Relaxed structures: ScAu2Zn

In ScAu2Zn, every Sc atom was replaced by Ti, Zr or Hf. Each began in the structure of ScAu2Zn, and the atoms and the lattice relaxed within its symmetry.

ScAu2Zn (P4/mmm), relaxed in r2SCAN (our DFT code):
{"group": "P4/mmm", "cell": {"a": 3.273, "c": 6.525}, "sites": [["Au", "2h", 0.5, 0.5, 0.2643], ["Sc", "1a", 0, 0, 0], ["Zn", "1b", 0, 0, 0.5]]}

ScAu2Zn (P4/mmm), relaxed in OFR2 (VASP):
{"group": "P4/mmm", "cell": {"a": 3.259, "c": 6.465}, "sites": [["Au", "2h", 0.5, 0.5, 0.2641], ["Sc", "1a", 0, 0, 0], ["Zn", "1b", 0, 0, 0.5]]}

TiAu2Zn (P4/mmm), relaxed in PBEsol (our DFT code):
{"group": "P4/mmm", "cell": {"a": 2.987, "c": 7.105}, "sites": [["Au", "2h", 0.5, 0.5, 0.2585], ["Ti", "1a", 0, 0, 0], ["Zn", "1b", 0, 0, 0.5]]}

TiAu2Zn (P4/mmm), relaxed in r2SCAN (our DFT code):
{"group": "P4/mmm", "cell": {"a": 3.015, "c": 7.125}, "sites": [["Au", "2h", 0.5, 0.5, 0.2592], ["Ti", "1a", 0, 0, 0], ["Zn", "1b", 0, 0, 0.5]]}

TiAu2Zn (P4/mmm), relaxed in OFR2 (VASP):
{"group": "P4/mmm", "cell": {"a": 2.996, "c": 7.098}, "sites": [["Au", "2h", 0.5, 0.5, 0.2584], ["Ti", "1a", 0, 0, 0], ["Zn", "1b", 0, 0, 0.5]]}

ZrAu2Zn (P4/mmm), relaxed in r2SCAN (our DFT code):
{"group": "P4/mmm", "cell": {"a": 3.144, "c": 7.104}, "sites": [["Au", "2h", 0.5, 0.5, 0.2763], ["Zn", "1b", 0, 0, 0.5], ["Zr", "1a", 0, 0, 0]]}

ZrAu2Zn (P4/mmm), relaxed in OFR2 (VASP):
{"group": "P4/mmm", "cell": {"a": 3.123, "c": 7.067}, "sites": [["Au", "2h", 0.5, 0.5, 0.2756], ["Zn", "1b", 0, 0, 0.5], ["Zr", "1a", 0, 0, 0]]}

HfAu2Zn (P4/mmm), relaxed in r2SCAN (our DFT code):
{"group": "P4/mmm", "cell": {"a": 3.141, "c": 7.033}, "sites": [["Au", "2h", 0.5, 0.5, 0.2713], ["Hf", "1a", 0, 0, 0], ["Zn", "1b", 0, 0, 0.5]]}

HfAu2Zn (P4/mmm), relaxed in OFR2 (VASP):
{"group": "P4/mmm", "cell": {"a": 3.118, "c": 6.99}, "sites": [["Au", "2h", 0.5, 0.5, 0.27], ["Hf", "1a", 0, 0, 0], ["Zn", "1b", 0, 0, 0.5]]}

TiAu2Zn (P4/mmm), held on the lattice of ScAu2Zn, spin-polarized, relaxed in PBEsol (our DFT code):
{"group": "P4/mmm", "cell": {"a": 3.254, "c": 6.45}, "sites": [["Au", "2h", 0.5, 0.5, 0.253], ["Ti", "1a", 0, 0, 0], ["Zn", "1b", 0, 0, 0.5]]}

TiAu2Zn (P4/mmm), held on the lattice of ScAu2Zn, spin-polarized, relaxed in r2SCAN (our DFT code):
{"group": "P4/mmm", "cell": {"a": 3.273, "c": 6.524}, "sites": [["Au", "2h", 0.5, 0.5, 0.2558], ["Ti", "1a", 0, 0, 0], ["Zn", "1b", 0, 0, 0.5]]}

TiAu2Zn (P4/mmm), held on the lattice of ScAu2Zn, spin-polarized, relaxed in OFR2 (VASP):
{"group": "P4/mmm", "cell": {"a": 3.259, "c": 6.465}, "sites": [["Au", "2h", 0.5, 0.5, 0.2548], ["Ti", "1a", 0, 0, 0], ["Zn", "1b", 0, 0, 0.5]]}
